Relaxed structures: ZrAu6Ag

One point defect at a time was put into ZrAu6Ag: Ag vacancy; Au vacancy (next to 2 Ag, 8 Au and 2 Zr). The perfect cell has 32 atoms. Its lattice was held, and the atoms relaxed.

ZrAu6Ag (C2/m), relaxed in r2SCAN:
{"group": "C2/m", "cell": {"a": 9.197, "b": 4.167, "c": 8.443, "beta": 117.75}, "sites": [["Ag", "2c", 0, 0, 0.5], ["Au", "4i", 0.0029, 0.5, 0.2492], ["Au", "4i", 0.2487, 0, 0.3744], ["Au", "4i", 0.25, 0.5, 0.1242], ["Zr", "2a", 0, 0, 0]]}

ZrAu6Ag (C2/m), relaxed in PBEsol:
{"group": "C2/m", "cell": {"a": 9.138, "b": 4.116, "c": 8.319, "beta": 117.43}, "sites": [["Ag", "2c", 0, 0, 0.5], ["Au", "4i", 0.0024, 0.5, 0.2497], ["Au", "4i", 0.2492, 0, 0.3749], ["Au", "4i", 0.2497, 0.5, 0.1241], ["Zr", "2a", 0, 0, 0]]}

A neutral Ag vacancy in ZrAu6Ag (C2/m), 32-atom cell, relaxed in r2SCAN:
{"group": "C2/m", "cell": {"a": 16.886, "b": 8.333, "c": 9.197, "beta": 117.75}, "sites": [["Ag", "2b", 0, 0.5, 0], ["Ag", "4h", 0, 0.2471, 0.5], ["Au", "4i", 0.0616, 0.5, 0.7516], ["Au", "4i", 0.0617, 0, 0.7597], ["Au", "4i", 0.1253, 0.5, 0.4985], ["Au", "4i", 0.1256, 0, 0.4961], ["Au", "4i", 0.1861, 0, 0.2461], ["Au", "4i", 0.1867, 0.5, 0.2503], ["Au", "8j", 0.0625, 0.2454, 0.2483], ["Au", "8j", 0.1241, 0.2475, 0.9984], ["Au", "8j", 0.1874, 0.2486, 0.7505], ["Zr", "4f", 0.25, 0.25, 0.5], ["Zr", "4i", 0.2489, 0.5, 0.9995]]}

A neutral Ag vacancy in ZrAu6Ag (C2/m), 32-atom cell, relaxed in PBEsol:
{"group": "C2/m", "cell": {"a": 16.638, "b": 8.232, "c": 9.138, "beta": 117.43}, "sites": [["Ag", "2a", 0, 0, 0], ["Ag", "4h", 0, 0.2522, 0.5], ["Au", "4i", 0.0612, 0, 0.7513], ["Au", "4i", 0.0619, 0.5, 0.7572], ["Au", "4i", 0.1249, 0, 0.4988], ["Au", "4i", 0.1253, 0.5, 0.4967], ["Au", "4i", 0.1865, 0, 0.2504], ["Au", "4i", 0.1867, 0.5, 0.2468], ["Au", "8j", 0.0622, 0.2546, 0.2477], ["Au", "8j", 0.1238, 0.2533, 0.9984], ["Au", "8j", 0.1876, 0.251, 0.751], ["Zr", "4f", 0.25, 0.25, 0.5], ["Zr", "4i", 0.2487, 0, 0.9998]]}

A neutral Au vacancy (next to 2 Ag, 8 Au and 2 Zr) in ZrAu6Ag (C2/m), 32-atom cell, relaxed in r2SCAN:
31
Lattice="0 -8.3335 0 9.1971 0 0.0014 -3.9327 -4.1667 7.4713" pbc="T T T"
Zr 9.183 -8.333 0.011
Zr 9.192 -4.167 0.002
Au 6.388 -4.167 0.817
Au 6.405 -8.333 0.929
Au 1.805 -6.25 0.949
Au 1.805 -2.084 0.949
Au 3.656 -8.333 1.848
Au 3.638 -4.167 1.85
Au -0.971 -6.235 1.862
Au -0.971 -2.098 1.862
Au 0.801 -8.333 2.82
Au 5.395 -6.24 2.808
Au 0.801 -4.167 2.819
Au 5.395 -2.093 2.808
Ag -1.963 -8.333 3.734
Ag 7.227 -4.167 3.735
Ag 2.62 -10.369 3.765
Ag 2.62 -6.298 3.765
Au -0.084 -10.356 4.697
Au 4.455 -8.333 4.695
Au -0.084 -6.311 4.697
Au 4.44 -4.167 4.692
Au 6.227 -10.422 5.627
Au 6.227 -6.245 5.627
Au 1.617 -4.167 5.606
Au 3.422 -10.375 6.513
Au -1.067 -8.333 6.497
Au 3.422 -6.292 6.513
Au -1.149 -4.167 6.546
Zr 0.672 -10.396 7.458
Zr 0.672 -6.271 7.458

A neutral Au vacancy (next to 2 Ag, 8 Au and 2 Zr) in ZrAu6Ag (C2/m), 32-atom cell, relaxed in PBEsol:
31
Lattice="0 -8.2318 0 9.1375 0 0.0472 -3.87 -4.1159 7.3638" pbc="T T T"
Zr 0.001 -4.116 0.003
Zr 9.128 -8.232 0.055
Au 6.367 -8.232 0.945
Au 1.802 -6.177 0.945
Au 6.358 -4.116 0.865
Au 1.802 -2.055 0.945
Au 3.64 -8.232 1.843
Au -0.956 -6.163 1.841
Au 3.617 -4.116 1.85
Au -0.956 -2.069 1.841
Au 0.817 -8.232 2.797
Au 5.373 -6.165 2.802
Au 0.821 -4.116 2.796
Au 5.373 -2.067 2.802
Ag 2.617 -10.238 3.74
Ag 7.2 -8.232 3.723
Ag 2.617 -6.225 3.74
Ag 7.197 -4.116 3.728
Au -0.081 -10.239 4.63
Au -0.081 -6.225 4.63
Au 4.441 -8.232 4.658
Au 4.424 -4.116 4.653
Au 1.643 -4.116 5.546
Au 6.221 -10.296 5.582
Au 6.221 -6.168 5.582
Au -1.042 -8.232 6.421
Au 3.444 -10.248 6.461
Au 3.444 -6.216 6.461
Au -1.099 -4.116 6.462
Zr 0.709 -10.263 7.365
Zr 0.709 -6.2 7.365
